Relaxed structures: AlTiGeN

In AlTiGeN at 1.5 GPa, every Ti atom was replaced by V, Zr or Mo. Each began in the structure of AlTiGeN, and the atoms and the lattice relaxed at 1.5 GPa within its symmetry.

AlVGeN (P-6m2), at 1.5 GPa, relaxed in rev-vdW-DF2 (VASP):
{"group": "P-6m2", "cell": {"a": 2.903, "c": 15.89}, "sites": [["Al", "1d", "1/3", "2/3", 0.5], ["Al", "1e", "2/3", "1/3", 0], ["Ge", "2i", "2/3", "1/3", 0.3571], ["N", "2g", 0, 0, 0.1923], ["V", "2h", "1/3", "2/3", 0.1401]]}

AlZrGeN (P-6m2), at 1.5 GPa, relaxed in rev-vdW-DF2 (VASP):
{"group": "P-6m2", "cell": {"a": 3.319, "c": 15.476}, "sites": [["Al", "1d", "1/3", "2/3", 0.5], ["Al", "1e", "2/3", "1/3", 0], ["Ge", "2i", "2/3", "1/3", 0.3761], ["N", "2g", 0, 0, 0.2074], ["Zr", "2h", "1/3", "2/3", 0.1598]]}

AlMoGeN (P-6m2), at 1.5 GPa, relaxed in rev-vdW-DF2 (VASP) (doubtful):
{"group": "P-6m2", "cell": {"a": 2.87, "c": 15.373}, "sites": [["Al", "1d", "1/3", "2/3", 0.5], ["Al", "1e", "2/3", "1/3", 0], ["Ge", "2i", "2/3", "1/3", 0.3448], ["Mo", "2h", "1/3", "2/3", 0.1443], ["N", "2g", 0, 0, 0.2266]]}
